Relaxed structures: TaSn3S4Se4

In TaSn3S4Se4, one S atom in 8 (next to 2 Sn and 1 Ta) was replaced by As or Te. All runs used one cell of 24 atoms, in which the atoms and the lattice relaxed.

TaSn3S4Se4 (P2/m), relaxed in r2SCAN+D3(BJ) (our DFT code):
{"group": "P2/m", "cell": {"a": 6.509, "b": 3.697, "c": 12.083, "beta": 90.87}, "sites": [["S", "2n", 0.1706, 0.5, 0.6192], ["S", "2n", 0.1963, 0.5, 0.114], ["Se", "2m", 0.3293, 0, 0.3671], ["Se", "2m", 0.3395, 0, 0.8713], ["Sn", "1a", 0, 0, 0], ["Sn", "1c", 0, 0, 0.5], ["Sn", "1h", 0.5, 0.5, 0.5], ["Ta", "1e", 0.5, 0.5, 0]]}

TaSn3S4Se4 (P2/m), relaxed in rVV10 (our DFT code):
{"group": "P2/m", "cell": {"a": 6.665, "b": 3.786, "c": 11.892, "beta": 91.22}, "sites": [["S", "2n", 0.1713, 0.5, 0.6237], ["S", "2n", 0.204, 0.5, 0.1178], ["Se", "2m", 0.3276, 0, 0.3619], ["Se", "2m", 0.3423, 0, 0.8671], ["Sn", "1a", 0, 0, 0], ["Sn", "1c", 0, 0, 0.5], ["Sn", "1h", 0.5, 0.5, 0.5], ["Ta", "1e", 0.5, 0.5, 0]]}

TaSn3S4Se4 (P2/m), relaxed in HSE06+D3(BJ) (our DFT code):
{"group": "P2/m", "cell": {"a": 6.436, "b": 3.645, "c": 11.614, "beta": 90.69}, "sites": [["S", "2n", 0.1698, 0.5, 0.6235], ["S", "2n", 0.1942, 0.5, 0.1189], ["Se", "2m", 0.3294, 0, 0.3626], ["Se", "2m", 0.3384, 0, 0.8658], ["Sn", "1a", 0, 0, 0], ["Sn", "1c", 0, 0, 0.5], ["Sn", "1h", 0.5, 0.5, 0.5], ["Ta", "1e", 0.5, 0.5, 0]]}

TaSn3S4Se4 (P2/m), relaxed in optB88-vdW (CP2K):
{"group": "P2/m", "cell": {"a": 6.662, "b": 3.787, "c": 11.953, "beta": 91.15}, "sites": [["S", "2n", 0.1709, 0.5, 0.6233], ["S", "2n", 0.2071, 0.5, 0.1169], ["Se", "2m", 0.328, 0, 0.3632], ["Se", "2m", 0.3445, 0, 0.8689], ["Sn", "1a", 0, 0, 0], ["Sn", "1c", 0, 0, 0.5], ["Sn", "1h", 0.5, 0.5, 0.5], ["Ta", "1e", 0.5, 0.5, 0]]}

As substituting for S (next to 2 Sn and 1 Ta) in TaSn3S4Se4 (P2/m), 1 in 8, relaxed in r2SCAN+D3(BJ) (our DFT code):
24
Lattice="0 -7.3957 0 6.5211 -3.6979 0.0636 0.1136 3.6979 12.1548" pbc="T T T"
Ta 3.334 -5.547 0.13
Ta 3.157 -1.849 0.349
S 5.347 -9.245 1.298
S 5.295 -5.547 1.434
Se 2.158 -7.356 1.685
Se 2.158 -3.738 1.685
Se 4.442 -7.389 4.506
Se 4.442 -3.704 4.506
S 1.155 -1.849 4.65
S 1.167 -5.547 4.66
Sn 3.328 -5.547 6.106
Sn 0.064 -3.697 6.087
Sn 3.33 -1.849 6.083
Sn 0.064 -0.001 6.087
S 5.475 -5.547 7.577
S 5.473 -1.849 7.573
Se 2.231 -3.686 7.695
Se 2.231 -0.012 7.695
As 1.477 1.849 10.556
Se 4.279 -3.724 10.724
Se 4.279 0.027 10.724
S 1.431 -1.849 10.792
Sn 0.129 -3.734 11.947
Sn 0.129 0.036 11.947

As substituting for S (next to 2 Sn and 1 Ta) in TaSn3S4Se4 (P2/m), 1 in 8, relaxed in rVV10 (our DFT code):
24
Lattice="0 -7.572 0 6.7003 -3.786 0.0805 0.1502 3.786 11.9455" pbc="T T T"
Ta 3.452 -5.679 0.197
Ta 3.296 -1.893 0.409
S 5.486 -9.465 1.327
S 5.399 -5.679 1.466
Se 2.223 -7.552 1.7
Se 2.223 -3.806 1.7
Se 4.581 -7.561 4.389
Se 4.581 -3.797 4.389
S 1.204 -5.679 4.545
S 1.182 -1.893 4.536
Sn 3.428 -5.679 6.024
Sn 3.436 -1.893 5.99
Sn 6.771 -7.571 6.079
Sn 6.771 -3.787 6.079
S 5.631 -5.679 7.535
S 5.638 -1.893 7.532
Se 2.294 -3.773 7.647
Se 2.294 -0.013 7.647
As 1.633 1.893 10.298
Se 4.394 -3.808 10.505
S 1.557 -1.893 10.548
Se 4.394 0.022 10.505
Sn 0.168 -3.803 11.634
Sn 0.168 0.017 11.634

As substituting for S (next to 2 Sn and 1 Ta) in TaSn3S4Se4 (P2/m), 1 in 8, relaxed in HSE06+D3(BJ) (our DFT code):
24
Lattice="0 -7.2947 0 6.4419 -3.6473 0.0551 0.101 3.6473 11.6657" pbc="T T T"
Ta 3.28 -5.471 0.114
Ta 3.111 -1.824 0.283
S 5.294 -9.118 1.278
S 5.244 -5.471 1.43
Se 2.138 -7.256 1.676
Se 2.138 -3.686 1.676
Se 4.387 -7.286 4.269
Se 4.387 -3.656 4.269
S 1.138 -5.471 4.435
S 1.123 -1.824 4.42
Sn 3.283 -1.824 5.83
Sn 3.28 -5.471 5.864
Sn 0.053 -3.647 5.86
Sn 0.053 0 5.86
S 5.399 -5.471 7.336
S 5.393 -1.824 7.328
Se 2.2 -3.631 7.446
Se 2.2 -0.017 7.446
As 1.429 1.824 10.033
Se 4.233 -3.672 10.215
Se 4.233 0.025 10.215
S 1.398 -1.824 10.297
Sn 0.12 -3.69 11.479
Sn 0.12 0.043 11.479

As substituting for S (next to 2 Sn and 1 Ta) in TaSn3S4Se4 (P2/m), 1 in 8, relaxed in optB88-vdW (CP2K):
24
Lattice="0 -7.5731 0 6.6951 -3.7866 0.0686 0.1271 3.7866 12.0302" pbc="T T T"
Ta 3.445 -5.68 0.231
Ta 3.307 -1.893 0.404
S 5.463 -9.466 1.326
S 5.368 -5.68 1.474
Se 2.225 -7.557 1.687
Se 2.225 -3.803 1.687
Se 4.563 -7.564 4.426
Se 4.563 -3.796 4.426
S 1.188 -5.68 4.576
S 1.17 -1.893 4.569
Sn 3.422 -1.893 6.023
Sn 6.755 -7.573 6.106
Sn 3.413 -5.68 6.054
Sn 6.755 -3.787 6.106
S 5.618 -5.68 7.566
S 5.624 -1.893 7.561
Se 2.286 -3.775 7.672
Se 2.286 -0.011 7.672
As 1.618 1.893 10.389
Se 4.355 -3.805 10.608
S 1.551 -1.893 10.632
Se 4.355 0.018 10.608
Sn 0.155 -3.801 11.69
Sn 0.155 0.014 11.69

Te substituting for S (next to 2 Sn and 1 Ta) in TaSn3S4Se4 (P2/m), 1 in 8, relaxed in r2SCAN+D3(BJ) (our DFT code):
24
Lattice="0 -7.4143 0 6.5846 -3.7071 -0.0187 -0.0281 3.7071 12.2696" pbc="T T T"
Sn 6.531 -7.401 -0.001
Ta 3.311 -5.561 0.019
Sn 6.531 -3.721 -0.001
Ta 3.269 -1.854 0.274
S 5.324 -9.268 1.427
S 5.284 -5.561 1.433
Se 2.201 -7.407 1.627
Se 2.201 -3.715 1.627
Se 4.421 -7.399 4.468
Se 4.421 -3.722 4.468
S 1.098 -1.854 4.648
S 1.117 -5.561 4.668
Sn 3.317 -1.854 6.032
Sn 3.316 -5.561 6.087
Sn 0.018 -3.705 6.098
Sn 0.018 -0.002 6.098
S 5.504 -5.561 7.519
S 5.49 -1.854 7.499
Se 2.23 -3.681 7.67
Se 2.23 -0.027 7.67
Te 1.228 1.854 10.53
Se 4.225 -3.737 10.811
Se 4.225 0.03 10.811
S 1.225 -1.854 10.99

Te substituting for S (next to 2 Sn and 1 Ta) in TaSn3S4Se4 (P2/m), 1 in 8, relaxed in rVV10 (our DFT code):
24
Lattice="0 -7.6059 0 6.7548 -3.803 0.0005 0.0062 3.803 12.04" pbc="T T T"
Sn 6.695 -7.579 0.015
Sn 6.695 -3.83 0.015
Ta 3.326 -1.901 0.333
S 5.404 -9.507 1.459
S 5.36 -5.704 1.451
Se 2.296 -7.596 1.644
Se 2.296 -3.813 1.644
Se 4.564 -7.576 4.343
Se 4.564 -3.833 4.343
S 1.126 -1.901 4.516
S 1.164 -5.704 4.551
Sn 3.423 -1.901 5.905
Sn 3.417 -5.704 6.014
Sn 0.033 -3.8 6.004
Sn 0.033 -0.003 6.004
S 5.641 -1.901 7.445
S 5.661 -5.704 7.478
Se 2.299 -3.751 7.611
Se 2.299 -0.052 7.611
Te 1.332 1.901 10.264
Se 4.357 -3.845 10.546
Se 4.357 0.042 10.546
S 1.345 -1.901 10.744
Ta 3.439 -1.901 11.961

Te substituting for S (next to 2 Sn and 1 Ta) in TaSn3S4Se4 (P2/m), 1 in 8, relaxed in HSE06+D3(BJ) (our DFT code):
24
Lattice="0 -7.292 0 6.5155 -3.646 -0.0183 -0.0285 3.646 11.7409" pbc="T T T"
Sn 6.468 -7.284 0
Ta 3.265 -5.469 0.036
Sn 6.468 -3.654 0
Ta 3.259 -1.823 0.202
S 5.291 -9.115 1.42
S 5.241 -5.469 1.428
Se 2.183 -7.292 1.614
Se 2.183 -3.646 1.614
Se 4.376 -7.267 4.224
Se 4.376 -3.671 4.224
S 1.1 -5.469 4.432
S 1.069 -1.823 4.4
Sn 3.274 -5.469 5.845
Sn 3.276 -1.823 5.753
Sn 0.009 -3.644 5.855
Sn 0.009 -0.002 5.855
S 5.41 -1.823 7.24
S 5.436 -5.469 7.273
Se 2.201 -3.605 7.408
Se 2.201 -0.041 7.408
Te 1.198 1.823 9.999
Se 4.201 -3.668 10.259
Se 4.201 0.022 10.259
S 1.205 -1.823 10.441

Te substituting for S (next to 2 Sn and 1 Ta) in TaSn3S4Se4 (P2/m), 1 in 8, relaxed in optB88-vdW (CP2K):
24
Lattice="0 -7.6132 0 6.749 -3.8066 -0.0032 -0.0003 3.8066 12.1355" pbc="T T T"
Sn 6.686 -7.584 0.021
Sn 6.686 -3.836 0.021
Ta 3.328 -1.903 0.333
S 5.367 -9.516 1.476
S 5.329 -5.71 1.456
Se 2.305 -7.605 1.636
Se 2.305 -3.815 1.636
Se 4.558 -7.587 4.386
Se 4.558 -3.833 4.386
S 1.162 -5.71 4.583
S 1.129 -1.903 4.552
Sn 3.421 -1.903 5.946
Sn 3.415 -5.71 6.045
Sn 0.035 -3.804 6.042
Sn 0.035 -0.002 6.042
S 5.658 -5.71 7.512
S 5.639 -1.903 7.481
Se 2.301 -3.761 7.638
Se 2.301 -0.045 7.638
Te 1.318 1.903 10.379
Se 4.334 -3.847 10.662
Se 4.334 0.04 10.662
S 1.356 -1.903 10.85
Ta 3.422 -1.903 12.071
